Relaxed structures: GeS

Sheets with different numbers of (0001) layers were taken from layered GeS, stacked as in the bulk. Each sheet stands free in vacuum, and its atoms and in-plane lattice relaxed.

GeS (P63mc), relaxed in rVV10 (our DFT code):
{"group": "P6_3mc", "cell": {"a": 3.684, "c": 7.917}, "sites": [["Ge", "2a", 0, 0, 0.4864], ["S", "2b", "1/3", "2/3", 0.1557]]}

GeS (P63mc), relaxed in LDA (CP2K):
{"group": "P6_3mc", "cell": {"a": 3.514, "c": 7.633}, "sites": [["Ge", "2a", 0, 0, 0.4828], ["S", "2b", "1/3", "2/3", 0.1593]]}

A sheet of GeS (P63mc), 1 layer, relaxed in rVV10 (our DFT code):
2
Lattice="3.5214 0 0 -1.7607 3.0496 0 0 0 14.3404" pbc="T T F"
Ge 0 0 6.49
S 0 2.033 7.85

A sheet of GeS (P63mc), 1 layer, relaxed in rev-vdW-DF2 (VASP):
2
Lattice="3.4616 0 0 -1.7308 2.9978 0 0 0 14.3404" pbc="T T F"
Ge 0 0 6.488
S 0 1.999 7.852

A sheet of GeS (P63mc), 1 layer, relaxed in r2SCAN+rVV10 (VASP):
2
Lattice="3.4352 0 0 -1.7176 2.975 0 0 0 14.3404" pbc="T T F"
Ge 0 0 6.497
S 0 1.983 7.844

A sheet of GeS (P63mc), 1 layer, relaxed in LDA (CP2K):
2
Lattice="3.3731 0 0 -1.6866 2.9212 0 0 0 14.3404" pbc="T T F"
Ge 0 0 6.491
S 0 1.947 7.849

A sheet of GeS (P63mc), 2 layers, relaxed in rVV10 (our DFT code):
4
Lattice="3.5396 0 0 -1.7698 3.0654 0 0 0 18.2993" pbc="T T F"
Ge 0 0 6.223
S 0 2.044 7.583
Ge 0 0 10.721
S 1.77 1.022 12.072

A sheet of GeS (P63mc), 2 layers, relaxed in rev-vdW-DF2 (VASP):
4
Lattice="3.4752 0 0 -1.7376 3.0097 0 0 0 18.2993" pbc="T T F"
Ge 0 0 6.207
S 0 2.006 7.572
Ge 0 0 10.731
S 1.738 1.003 12.089

A sheet of GeS (P63mc), 2 layers, relaxed in r2SCAN+rVV10 (VASP):
4
Lattice="3.4424 0 0 -1.7212 2.9812 0 0 0 18.2993" pbc="T T F"
Ge 0 0 6.135
S 0 1.987 7.482
Ge 0 0 10.819
S 1.721 0.994 12.163

A sheet of GeS (P63mc), 2 layers, relaxed in LDA (CP2K):
4
Lattice="3.4007 0 0 -1.7003 2.9451 0 0 0 18.2993" pbc="T T F"
Ge 0 0 6.36
S 0 1.963 7.716
Ge 0 0 10.588
S 1.7 0.982 11.935

A sheet of GeS (P63mc), 3 layers, relaxed in rVV10 (our DFT code):
6
Lattice="3.5526 0 0 -1.7763 3.0766 0 0 0 22.2581" pbc="T T F"
Ge 0 0 6.013
S 0 2.051 7.37
Ge 0 0 10.46
S 1.776 1.026 11.814
Ge 0 0 14.886
S 0 2.051 16.231

A sheet of GeS (P63mc), 3 layers, relaxed in rev-vdW-DF2 (VASP):
6
Lattice="3.4795 0 0 -1.7397 3.0133 0 0 0 22.2581" pbc="T T F"
Ge 0 0 5.909
S 0 2.009 7.273
Ge 0 0 10.439
S 1.74 1.004 11.801
Ge 0 0 14.997
S 0 2.009 16.355

A sheet of GeS (P63mc), 3 layers, relaxed in r2SCAN+rVV10 (VASP):
6
Lattice="3.445 0 0 -1.7225 2.9834 0 0 0 22.2581" pbc="T T F"
Ge 0 0 5.78
S 0 1.989 7.126
Ge 0 0 10.449
S 1.722 0.994 11.794
Ge 0 0 15.14
S 0 1.989 16.484

A sheet of GeS (P63mc), 3 layers, relaxed in LDA (CP2K):
6
Lattice="3.4201 0 0 -1.71 2.9619 0 0 0 22.2581" pbc="T T F"
Ge 0 0 6.311
S 0 1.975 7.664
Ge 0 0 10.463
S 1.71 0.987 11.812
Ge 0 0 14.593
S 0 1.975 15.931
